Relaxed structures: AgAlO2

Films of AgAlO2 with (11-20) faces were cut to different thicknesses. Each has the bulk's composition, and bare surfaces. The in-plane lattice was held at the bulk's, and all atoms relaxed.

The (11-20) surface of AgAlO2 (R-3m), 4.3 Å film, relaxed in PBEsol (VASP):
12
Lattice="6.3135 0 0 -1.3157 4.8155 0 0 0 15.8821" pbc="T T F"
O 3.686 1.666 6.47
Ag -0.658 2.408 6.455
O 1.312 3.149 6.47
Al 3.157 0 6.675
Ag 0 0 7.941
O 1.949 0.628 7.941
Al 2.499 2.408 7.941
O 3.049 4.188 7.941
Al 3.157 0 9.207
O 3.686 1.666 9.413
Ag -0.658 2.408 9.427
O 1.312 3.149 9.413

The (11-20) surface of AgAlO2 (R-3m), 5.8 Å film, relaxed in PBEsol (VASP):
16
Lattice="6.3135 0 0 -1.3157 4.8155 0 0 0 17.3232" pbc="T T F"
O 3.685 1.645 6.434
Ag -0.658 2.408 6.423
O 1.313 3.171 6.434
Al 3.157 0 6.814
Al 2.499 2.408 7.694
Ag 0 0 7.943
O 1.954 0.643 7.993
O 3.044 4.173 7.993
O 3.701 1.765 9.331
O 1.296 3.05 9.331
Ag -0.658 2.408 9.38
Al 3.157 0 9.629
Al 2.499 2.408 10.509
Ag 0 0 10.9
O 1.971 0.763 10.889
O 3.027 4.053 10.889

The (11-20) surface of AgAlO2 (R-3m), 7.2 Å film, relaxed in PBEsol (VASP):
20
Lattice="6.3135 0 0 -1.3157 4.8155 0 0 0 18.7642" pbc="T T F"
Ag -0.658 2.408 6.44
O 3.682 1.669 6.462
O 1.316 3.147 6.462
Al 3.157 0 6.73
Al 2.499 2.408 7.844
Ag 0 0 7.918
O 1.972 0.598 7.967
O 3.026 4.217 7.967
Al 3.157 0 9.382
O 3.638 1.833 9.382
Ag -0.658 2.408 9.382
O 1.36 2.983 9.382
Ag 0 0 10.846
O 1.972 0.598 10.797
O 3.026 4.217 10.797
Al 2.499 2.408 10.92
Al 3.157 0 12.034
O 3.682 1.669 12.302
Ag -0.658 2.408 12.324
O 1.316 3.147 12.302

The (11-20) surface of AgAlO2 (R-3m), 8.6 Å film, relaxed in PBEsol (VASP):
24
Lattice="6.3135 0 0 -1.3157 4.8155 0 0 0 20.2053" pbc="T T F"
Ag -0.658 2.408 6.429
O 3.679 1.663 6.454
O 1.318 3.153 6.454
Al 3.157 0 6.763
Al 2.499 2.408 7.802
Ag 0 0 7.926
O 1.968 0.601 7.988
O 3.03 4.215 7.988
O 3.643 1.837 9.346
O 1.355 2.979 9.346
Ag -0.658 2.408 9.354
Al 3.157 0 9.469
Al 2.499 2.408 10.737
Ag 0 0 10.851
O 2.013 0.571 10.86
O 2.985 4.245 10.86
O 3.688 1.807 12.218
O 1.31 3.008 12.218
Ag -0.658 2.408 12.279
Al 3.157 0 12.404
Al 2.499 2.408 13.442
Ag 0 0 13.776
O 1.976 0.745 13.751
O 3.022 4.07 13.751
